Relaxed structures: HfTiZr2S8

In HfTiZr2S8, every S atom was replaced by O, Se or Te. Each began in the structure of HfTiZr2S8, and the atoms and the lattice relaxed within its symmetry.

HfTiZr2S8 (C2), relaxed in r2SCAN+D3(BJ) (VASP):
{"group": "C2", "cell": {"a": 11.615, "b": 7.195, "c": 6.224, "beta": 90.01}, "sites": [["Hf", "2b", 0, 0.6226, 0.5], ["S", "4c", 0.1219, 0.6148, 0.1639], ["S", "4c", 0.1224, 0.3774, 0.6797], ["S", "4c", 0.1224, 0.1353, 0.1596], ["S", "4c", 0.1253, 0.8724, 0.6631], ["Ti", "2a", 0, 0.3751, 0], ["Zr", "2a", 0, 0.8741, 0], ["Zr", "2b", 0, 0.1284, 0.5]]}

HfTiZr2S8 (C2), relaxed in optB88-vdW (SIESTA):
{"group": "C2", "cell": {"a": 11.638, "b": 7.224, "c": 6.249, "beta": 90.01}, "sites": [["Hf", "2b", 0, 0.6227, 0.5], ["S", "4c", 0.1237, 0.6157, 0.1638], ["S", "4c", 0.1241, 0.1348, 0.16], ["S", "4c", 0.1242, 0.377, 0.6791], ["S", "4c", 0.1269, 0.8728, 0.6633], ["Ti", "2a", 0, 0.3742, 0], ["Zr", "2a", 0, 0.8738, 0], ["Zr", "2b", 0, 0.1285, 0.5]]}

HfTiZr2O8 (C2), relaxed in r2SCAN+D3(BJ) (VASP):
{"group": "C2", "cell": {"a": 9.085, "b": 6.368, "c": 5.51, "beta": 90.39}, "sites": [["Hf", "2a", 0, 0.3792, 0], ["O", "4c", 0.1043, 0.8619, 0.3421], ["O", "4c", 0.1044, 0.3875, 0.3383], ["O", "4c", 0.1058, 0.1277, 0.8378], ["O", "4c", 0.106, 0.6225, 0.8207], ["Ti", "2b", 0, 0.6251, 0.5], ["Zr", "2a", 0, 0.8701, 0], ["Zr", "2b", 0, 0.1266, 0.5]]}

HfTiZr2O8 (C2), relaxed in rev-vdW-DF2 (VASP):
{"group": "C2", "cell": {"a": 9.186, "b": 6.384, "c": 5.523, "beta": 90.42}, "sites": [["Hf", "2a", 0, 0.3791, 0], ["O", "4c", 0.1041, 0.8621, 0.3422], ["O", "4c", 0.1042, 0.3872, 0.3388], ["O", "4c", 0.1057, 0.6229, 0.8207], ["O", "4c", 0.1057, 0.1272, 0.8376], ["Ti", "2b", 0, 0.6253, 0.5], ["Zr", "2a", 0, 0.8701, 0], ["Zr", "2b", 0, 0.1265, 0.5]]}

HfTiZr2Se8 (C2), relaxed in rev-vdW-DF2 (VASP):
{"group": "C2", "cell": {"a": 12.225, "b": 7.407, "c": 6.409, "beta": 90.03}, "sites": [["Hf", "2a", 0, 0.3764, 0], ["Se", "4c", 0.1281, 0.3831, 0.3361], ["Se", "4c", 0.1285, 0.8648, 0.34], ["Se", "4c", 0.1285, 0.6233, 0.8215], ["Se", "4c", 0.1317, 0.1271, 0.8365], ["Ti", "2b", 0, 0.6279, 0.5], ["Zr", "2a", 0, 0.8714, 0], ["Zr", "2b", 0, 0.1277, 0.5]]}

HfTiZr2Te8 (C2), relaxed in rev-vdW-DF2 (VASP):
{"group": "C2", "cell": {"a": 13.272, "b": 7.781, "c": 6.739, "beta": 90.1}, "sites": [["Hf", "2a", 0, 0.376, 0], ["Te", "4c", 0.1327, 0.3827, 0.3361], ["Te", "4c", 0.1335, 0.6233, 0.8238], ["Te", "4c", 0.1337, 0.8672, 0.3387], ["Te", "4c", 0.1368, 0.1267, 0.8358], ["Ti", "2b", 0, 0.6261, 0.5], ["Zr", "2a", 0, 0.8732, 0], ["Zr", "2b", 0, 0.1249, 0.5]]}

HfTiZr2Te8 (C2), relaxed in optB88-vdW (SIESTA):
{"group": "C2", "cell": {"a": 13.491, "b": 7.933, "c": 6.857, "beta": 90.06}, "sites": [["Hf", "2b", 0, 0.6235, 0.5], ["Te", "4c", 0.1295, 0.6179, 0.1648], ["Te", "4c", 0.1303, 0.3768, 0.6761], ["Te", "4c", 0.1306, 0.1322, 0.1623], ["Te", "4c", 0.1334, 0.8731, 0.664], ["Ti", "2a", 0, 0.3742, 0], ["Zr", "2a", 0, 0.8754, 0], ["Zr", "2b", 0, 0.1269, 0.5]]}

HfTiZr2Se8 (C2), held on the lattice of HfTiZr2S8, relaxed in r2SCAN+D3(BJ) (VASP):
{"group": "C2", "cell": {"a": 11.618, "b": 7.197, "c": 6.224, "beta": 90.0}, "sites": [["Hf", "2b", 0, 0.6228, 0.5], ["Se", "4c", 0.1346, 0.616, 0.164], ["Se", "4c", 0.1352, 0.1345, 0.1601], ["Se", "4c", 0.1354, 0.3772, 0.679], ["Se", "4c", 0.1384, 0.8728, 0.663], ["Ti", "2a", 0, 0.3744, 0], ["Zr", "2a", 0, 0.874, 0], ["Zr", "2b", 0, 0.128, 0.5]]}

HfTiZr2Se8 (C2), held on the lattice of HfTiZr2S8, relaxed in rev-vdW-DF2 (VASP):
{"group": "C2", "cell": {"a": 11.551, "b": 7.172, "c": 6.201, "beta": 90.01}, "sites": [["Hf", "2a", 0, 0.3773, 0], ["Se", "4c", 0.1376, 0.384, 0.3366], ["Se", "4c", 0.1382, 0.8656, 0.3398], ["Se", "4c", 0.1386, 0.6232, 0.8211], ["Se", "4c", 0.1415, 0.1269, 0.8366], ["Ti", "2b", 0, 0.6257, 0.5], ["Zr", "2a", 0, 0.8719, 0], ["Zr", "2b", 0, 0.1257, 0.5]]}
